Computed properties of K2MgCdP2 (P-4m2)

K2MgCdP2 was modelled from K2MgCdAs2 (P-4m2) by replacing As by P.

Method
Structure relaxed by r2SCAN in the program VASP. Also run on that structure: G0W0@r2SCAN (VASP).

Computing times, on virtual CPUs of a shared Intel Xeon server
Method | k-points | One run
r2SCAN (VASP) | 5×5×3 | not given
MS2 (GPAW) | 5×5×3 | 2 min on 2 CPUs
rMGGAC (VASP) | 5×5×3 | not given
r2SCANh (VASP) | 3×3×2 | not given
HSE06 (VASP) | 3×3×2 | not given
G0W0@r2SCAN (VASP) | 3×3×2 | not given
QSGW (VASP) | 2×2×1 | not given
One run is the wall time to compute the 6-atom cell from scratch, at fixed geometry with those k-points, plus any analysis of its bands, orbitals and charges, which differs between methods.

The G0W0@r2SCAN gap is rough, as its basis and k-mesh aren't fully converged. The formation energy's elemental references include orthorhombic P. For the thermal conductivity, force constants were fitted to randomly displaced supercells, with k-meshes of their own, for the phonons' Boltzmann equation with three-phonon, four-phonon and isotope scattering. The crystal is perfect, ordered and at its 0 K volume, and conduction and scattering by electrons are left out. With r2SCAN or PBEsol, half of about 90 measured crystals came within a fifth and nine in ten within a factor of 2, not counting the softest and most anharmonic, for which no value is given. Heat that tunnels between modes is added, by Wigner's formula. Where no program gave Born charges under r2SCAN, PBEsol's were used, which in eleven tests changed a value by up to 4%. A random alloy can conduct several times less than an ordered one, and tens of times less if its masses differ widely. A learned potential lacks long-range dipole forces, and is typically 10 to 25% from DFT.

Properties
Method | Band gap (eV) | Formation energy (eV/atom) | Volume per atom (Å³) | Mean lattice thermal conductivity at 300 K (W/(m K))
r2SCAN | 1.42 | −0.644 | 25.26 | 2.96
G0W0@r2SCAN | 1.92 | n/a | n/a | n/a

In r2SCAN the gap is nearly direct; the valence edge is mainly P p; the conduction edge is mainly Cd s and P s. QSGW tends to overestimate gaps. The self-consistent QSGW in the program VASP gives a band gap of 1.97 eV. All-electron LDA (VWN) in the program FLEUR disagrees on the band gap, giving 0.77 eV.

Stability
At 0 K, r2SCAN finds no imaginary vibration at the zone centre.

Structure
{"space_group": "P-4m2 (No. 115)", "abc_angstrom": [4.441, 4.441, 7.685], "angles": [90, 90, 90], "sites": [["Mg", "1a", 0, 0, 0], ["K", "2g", 0, 0.5, 0.3565], ["P", "2g", 0.5, 0, 0.1942], ["Cd", "1b", 0.5, 0.5, 0]]}